Relaxed structures: TaNb5N6

In TaNb5N6, every N atom was replaced by C or P. Each began in the structure of TaNb5N6, and the atoms and the lattice relaxed within its symmetry.

TaNb5C6 (Pmm2), held on the lattice of TaNb5N6, relaxed in PBEsol (VASP):
{"group": "Pmm2", "cell": {"a": 2.933, "b": 8.579, "c": 5.078}, "sites": [["C", "1a", 0, 0, 0.6666], ["C", "1c", 0.5, 0, 0.1668], ["C", "2g", 0, 0.3335, 0.6675], ["C", "2h", 0.5, 0.3333, 0.1661], ["Nb", "1b", 0, 0.5, 0.3331], ["Nb", "2g", 0, 0.1667, 0.3332], ["Nb", "2h", 0.5, 0.1665, 0.8331], ["Ta", "1d", 0.5, 0.5, 0.8336]]}
